Relaxed structures: ZrSi3O8

In ZrSi3O8, a fraction x of the Si atoms was replaced by Sn. Every composition used one cell of 12 atoms with 3 of these sites, and the atoms and the lattice relaxed.

ZrSn3O8 (Fmm2), unstable to distortion according to a learned potential, relaxed in PBE (VASP):
{"group": "Fmm2", "cell": {"a": 6.349, "b": 15.215, "c": 15.314}, "sites": [["O", "8b", 0.25, 0.25, 0.4961], ["O", "8c", 0, 0.1021, 0.8982], ["O", "8c", 0, 0.1117, 0.1102], ["O", "8d", 0.249, 0, 0.2474], ["Sn", "4a", 0, 0, 0.1735], ["Sn", "8c", 0, 0.1776, 0.0008], ["Zr", "4a", 0, 0, 0.8209]]}
